Relaxed structures: GeSb2Se2Te2

One point defect at a time was put into GeSb2Se2Te2: Ge-on-Sb antisite (next to 3 Sb and 3 Te); Se-on-Sb antisite (next to 3 Sb and 3 Se); Sb-on-Te antisite (6-fold site). The perfect cell has 28 atoms. Its lattice was held, and the atoms relaxed.

GeSb2Se2Te2 (R3m), relaxed in rev-vdW-DF2 (VASP):
{"group": "R3m", "cell": {"a": 4.169, "c": 38.609}, "sites": [["Ge", "3a", 0, 0, 0.0013], ["Sb", "3a", 0, 0, 0.1385], ["Sb", "3a", 0, 0, 0.8609], ["Se", "3a", 0, 0, 0.5664], ["Se", "3a", 0, 0, 0.713], ["Te", "3a", 0, 0, 0.2952], ["Te", "3a", 0, 0, 0.4247]]}

A neutral Ge-on-Sb antisite (next to 3 Sb and 3 Te) in GeSb2Se2Te2 (R3m), 28-atom cell, relaxed in rev-vdW-DF2 (VASP):
{"group": "R3m", "cell": {"a": 8.337, "c": 38.609}, "sites": [["Ge", "3a", 0, 0, 0.0016], ["Ge", "3a", 0, 0, 0.8621], ["Ge", "9b", 0.006, 0.503, 0.9975], ["Sb", "3a", 0, 0, 0.1446], ["Sb", "9b", 0.1721, 0.3441, 0.1942], ["Sb", "9b", 0.1731, 0.3462, 0.4717], ["Se", "3a", 0, 0, 0.2891], ["Se", "3a", 0, 0, 0.4361], ["Se", "9b", 0.0011, 0.5006, 0.2877], ["Se", "9b", 0.0033, 0.5017, 0.4328], ["Te", "3a", 0, 0, 0.5824], ["Te", "3a", 0, 0, 0.7044], ["Te", "9b", 0.0071, 0.5035, 0.5702], ["Te", "9b", 0.1671, 0.3342, 0.039]]}

A neutral Se-on-Sb antisite (next to 3 Sb and 3 Se) in GeSb2Se2Te2 (R3m), 28-atom cell, relaxed in rev-vdW-DF2 (VASP):
{"group": "R3m", "cell": {"a": 8.337, "c": 38.609}, "sites": [["Ge", "3a", 0, 0, 0.9986], ["Ge", "9b", 0.0042, 0.5021, 0.9985], ["Sb", "3a", 0, 0, 0.861], ["Sb", "9b", 0.0022, 0.5011, 0.8604], ["Sb", "9b", 0.1715, 0.343, 0.4678], ["Se", "3a", 0, 0, 0.1556], ["Se", "3a", 0, 0, 0.288], ["Se", "3a", 0, 0, 0.4306], ["Se", "9b", 0.0093, 0.5046, 0.4312], ["Se", "9b", 0.1691, 0.3383, 0.624], ["Te", "3a", 0, 0, 0.5773], ["Te", "3a", 0, 0, 0.7038], ["Te", "9b", 0.0005, 0.5003, 0.7059], ["Te", "9b", 0.1673, 0.3346, 0.9073]]}

A neutral Sb-on-Te antisite (6-fold site) in GeSb2Se2Te2 (R3m), 28-atom cell, relaxed in rev-vdW-DF2 (VASP):
{"group": "R3m", "cell": {"a": 8.337, "c": 38.609}, "sites": [["Ge", "3a", 0, 0, 0.5015], ["Ge", "9b", 0.1676, 0.3351, 0.832], ["Sb", "3a", 0, 0, 0.0843], ["Sb", "3a", 0, 0, 0.36], ["Sb", "3a", 0, 0, 0.649], ["Sb", "9b", 0.17, 0.34, 0.9697], ["Sb", "9b", 0.1733, 0.3466, 0.6942], ["Se", "3a", 0, 0, 0.7858], ["Se", "3a", 0, 0, 0.9321], ["Se", "9b", 0.007, 0.5035, 0.7874], ["Se", "9b", 0.1668, 0.3337, 0.2668], ["Te", "3a", 0, 0, 0.2045], ["Te", "9b", 0.0008, 0.5004, 0.2054], ["Te", "9b", 0.1697, 0.3393, 0.4055]]}
